Magnetic moments of KCoGeO4 (Pna21)

The starting structure is that of RbMgPO4 (Pna21), with Mg replaced by Co, Rb replaced by K, and P replaced by Ge.

VASP relaxed the atoms and the lattice in PBE+U, with PBE PAW potentials (O, K_sv, Co, Ge_d), a 520 eV cutoff, Gaussian smearing of 0.05 eV, U = 3.32 eV on Co d and 3×3×4 k-points along the computed cell's own vectors. r2SCAN was run once at that geometry, with no U, from the same starting spins. The spins are collinear and spin–orbit coupling is left out, so no moment has an orbital part. An atom's moment is the part within a sphere round it, so the atoms' moments needn't add up to the cell's. In a test, such moments on V to Ni lay typically 0.2 to 0.4 μB from measured ordered moments. In a test, a search of spin orders like the one below ended with antiparallel spins for three in four known antiferromagnets, and with parallel ones for seven in eight ferromagnets.

Computing times, on virtual CPUs of a shared server
Method | k-points | Work | Runs | Total CPU time
PBE+U (VASP) | 3×3×4 | 1 cell of 28 atoms, relaxed | 18 | 17 h
r2SCAN (VASP) | 3×3×4 | 1 cell of 28 atoms, fixed geometry | 1 | 2 h
A total includes any relaxation, mostly from another method's geometry, and further runs for band edges, spin states, other properties or references, whose cells and meshes can differ.

The PBE+U formation energy is against the pure elements, each relaxed by the same method but with no U on Co. It includes the fitted corrections of Wang et al. (2021) that the Materials Project uses: −0.687 eV for each O and −1.638 eV for each Co. In a test on known compounds, such values lay typically 0.05 eV per atom from measured enthalpies, and over 0.18 in one case of ten. It doesn't show whether the crystal is stable against other compounds.

The crystal is orthorhombic (Pna21). Its 28-atom cell in fractional coordinates:
a, b, c = 8.839, 9.487, 5.49 Å; α, β, γ = 90°, 90°, 90°
O 0.791 0.5412 0.9551
O 0.291 0.9588 0.9551
O 0.5131 0.5911 0.188
O 0.0131 0.9089 0.188
O 0.7705 0.7358 0.3888
O 0.2705 0.7642 0.3888
O 0.2653 0.063 0.4398
O 0.7653 0.437 0.4398
O 0.709 0.0412 0.4551
O 0.209 0.4588 0.4551
O 0.9869 0.0911 0.688
O 0.4869 0.4089 0.688
O 0.7295 0.2358 0.8888
O 0.2295 0.2642 0.8888
O 0.2347 0.563 0.9398
O 0.7347 0.937 0.9398
K 0.4972 0.2119 0.2389
K 0.9972 0.2881 0.2389
K 0.0028 0.7119 0.7389
K 0.5028 0.7881 0.7389
Co 0.3113 0.5874 0.2552
Co 0.8113 0.9126 0.2552
Co 0.1887 0.0874 0.7552
Co 0.6887 0.4126 0.7552
Ge 0.7097 0.5779 0.2464
Ge 0.2097 0.9221 0.2464
Ge 0.7903 0.0779 0.7464
Ge 0.2903 0.4221 0.7464

Spin moments in μB, in the same order of atoms:
PBE+U: 0.18 −0.18 0.18 −0.18 −0.14 0.14 −0.16 0.16 −0.18 0.18 −0.18 0.18 0.14 −0.14 0.16 −0.16 0.00 0.00 0.00 0.00 3.03 −3.03 −3.03 3.03 0.02 −0.02 −0.02 0.02
r2SCAN: 0.20 −0.20 0.20 −0.20 −0.15 0.15 −0.18 0.18 −0.20 0.20 −0.20 0.20 0.15 −0.15 0.18 −0.18 0.00 0.00 0.00 0.00 2.99 −2.99 −2.99 2.99 0.02 −0.02 −0.02 0.02

Property | Method and value
Net spin moment of the 28-atom cell | PBE+U gives 0.00 μB, r2SCAN gives 0.00 μB
Formation energy | PBE+U gives −1.836 eV/atom
Volume | PBE+U gives 16.44 Å³ per atom

In PBE+U the state given has antiparallel spins that cancel, and a gap at the computed k-points. Its spins started with sizes of 4 μB on Co. The crystal was first relaxed from a start with parallel spins, and two other patterns of signs were then tried at that geometry. The lower lay 3 meV per atom of Co below the first state, so it was relaxed in its turn and is the one given. The first had parallel spins, with a net moment of 16.00 μB for this cell. So small a difference leaves the true order open. The relaxation kept the symmetry of the atoms and their starting spins. Any distortions of under 0.02 Å were then averaged out.